Relaxed structures: Fe2CoNi

In Fe2CoNi, every Co atom was replaced by Ru, Rh or Ir. Each began in the structure of Fe2CoNi, and the atoms and the lattice relaxed within its symmetry.

Fe2CoNi (P4/mmm), spin-polarized, unstable to distortion according to a learned potential, relaxed in PBE (VASP):
{"group": "P4/mmm", "cell": {"a": 2.919, "c": 10.805}, "sites": [["Co", "2h", 0.5, 0.5, 0.1279], ["Fe", "1a", 0, 0, 0], ["Fe", "1b", 0, 0, 0.5], ["Fe", "2g", 0, 0, 0.2522], ["Ni", "2h", 0.5, 0.5, 0.3778]]}

Fe2RuNi (P4/mmm), spin-polarized, not the ground state, unstable to distortion according to a learned potential, relaxed in PBE (VASP):
{"group": "P4/mmm", "cell": {"a": 3.001, "c": 10.859}, "sites": [["Fe", "1a", 0, 0, 0], ["Fe", "1b", 0, 0, 0.5], ["Fe", "2g", 0, 0, 0.2674], ["Ni", "2h", 0.5, 0.5, 0.3829], ["Ru", "2h", 0.5, 0.5, 0.1331]]}

Fe2RuNi (P4/mmm), held on the lattice of Fe2CoNi, spin-polarized, relaxed in PBE (VASP):
{"group": "P4/mmm", "cell": {"a": 2.918, "c": 10.807}, "sites": [["Fe", "1a", 0, 0, 0], ["Fe", "1b", 0, 0, 0.5], ["Fe", "2g", 0, 0, 0.2686], ["Ni", "2h", 0.5, 0.5, 0.3835], ["Ru", "2h", 0.5, 0.5, 0.1341]]}
